Monoclinic Bi4As3Se from first principles

The starting structure is a calculated one from the Alexandria database (agm006041065).

PBEsol: plane-wave DFT (our DFT code), gave the structure
HSE06: hybrid DFT (our DFT code), relaxed for itself
r2SCAN: meta-GGA DFT (our DFT code), relaxed for itself

Computing times, on virtual CPUs of a shared AMD EPYC server
Method | k-points | One run
PBEsol (our DFT code) | 5×8×5 | 2.4 min on 1 CPU
OFR2 (VASP) | 5×8×5 | not given
r2SCAN (our DFT code) | 5×8×5 | 1.9 min on 1 CPU
HSE06 (our DFT code) | 4×7×4 | 1.9 min on 4 CPUs
One run is the wall time to compute the 8-atom cell from scratch, at fixed geometry with those k-points, plus any analysis of its bands, orbitals and charges, which differs between methods.

HSE06 tends to make a metal's bands too wide and its moments too large, so a GGA is often nearer to measurement. The density of states is a broadened average over interpolated bands, and can be 20% or more from the value at the Fermi level itself.

The crystal is monoclinic, Pm (No. 6), with a = 7.253 Å, b = 4.165 Å, c = 7.555 Å, β = 108.6°. Its sites are As 1a (0.786, 0, 0.253), 1a (0.286, 0, 0.753), 1b (0.789, 1/2, 0.756); Se 1b (0.295, 1/2, 0.258); Bi 1a (0.005, 0, 0.000), 1a (0.519, 0, 0.513), 1b (0.998, 1/2, 0.487), 1b (0.504, 1/2, 0.981).

Property | PBEsol | HSE06 | r2SCAN
Formation energy (eV/atom) | −0.061 | −0.035 | −0.054
Volume per atom (Å³) | 27.04 | 27.98 | 28.49
Bulk modulus (GPa) | 51 | n/a | 38
Density of states at E_F (states/eV per atom) | 0.39 | 0.30 | 0.37
Shear modulus (GPa) | 15 | n/a | 13
Debye temperature from elasticity (K) | 147 | n/a | 136
Highest phonon at Γ (cm⁻¹) | 166 | 180 | 175

It has no band gap in PBEsol, and the states at the Fermi level are mainly Bi p. It has none in HSE06 either. The machine-learned potential MACE-MPA-0 has no result, as it relaxes the parent to another structure.

At 0 K, PBEsol finds no imaginary vibration at the zone centre, though HSE06 finds almost no stiffness against one strain.